Relaxed structures: ZrTi4N5

One point defect at a time was put into ZrTi4N5: Zr vacancy; B interstitial. The perfect cell has 40 atoms. Its lattice was held, and the atoms relaxed.

A neutral Zr vacancy in ZrTi4N5 (R-3m), 40-atom cell, relaxed in PBEsol (Quantum ESPRESSO):
{"group": "R-3m", "cell": {"a": 6.047, "c": 37.089}, "sites": [["N", "3b", 0, 0, 0.5], ["N", "6c", 0, 0, 0.1016], ["N", "6c", 0, 0, 0.2961], ["N", "9d", 0, 0.5, 0.5], ["N", "18h", 0.0014, 0.5007, 0.8983], ["N", "18h", 0.0067, 0.5034, 0.2955], ["Ti", "6c", 0, 0, 0.1996], ["Ti", "6c", 0, 0, 0.4045], ["Ti", "18h", 0.0028, 0.5014, 0.8009], ["Ti", "18h", 0.008, 0.504, 0.5988], ["Zr", "9e", 0, 0.5, 0]]}

A neutral B interstitial in ZrTi4N5 (R-3m), 40-atom cell, relaxed in PBEsol (Quantum ESPRESSO):
41
Lattice="6.0475 0 0 3.0237 5.2373 0 -3.0237 -1.7458 12.363" pbc="T T T"
N 4.581 0.953 1.297
N 3.115 3.491 1.297
N 1.559 0.9 1.365
N 6.166 3.56 1.588
Ti 7.947 4.588 2.389
Ti 6.054 1.629 2.543
Ti 4.438 4.428 2.543
Ti 3.053 1.763 2.556
B 6.385 3.686 3.099
N 3.129 -0.167 3.693
N 1.42 2.793 3.693
N 0.056 0.032 3.838
N 4.5 2.598 3.794
Ti 1.515 0.875 4.99
Ti 4.543 0.875 4.985
Ti 3.029 3.497 4.985
Ti 5.94 3.429 5.185
N 1.488 -0.847 6.211
N 0.01 1.712 6.211
N 3.019 1.743 6.167
N 7.549 4.358 6.187
Ti 0.014 0.008 7.367
Ti 3.036 0.019 7.392
Ti 1.534 2.619 7.392
Ti 4.514 2.606 7.378
N 1.531 0.884 8.581
N 4.56 0.879 8.579
N 3.041 3.509 8.579
N 6.067 3.503 8.565
Ti -1.478 -0.853 9.785
Ti 1.55 -0.859 9.766
Ti 0.031 1.771 9.766
Ti 3.06 1.767 9.772
N 3.066 0.028 10.925
N 1.557 2.641 10.925
N 4.575 2.642 10.936
N 0.051 0.029 10.951
Zr -2.962 -1.71 12.28
Zr 0.045 -1.723 12.341
Zr -1.47 0.9 12.341
Zr 1.576 0.91 12.328
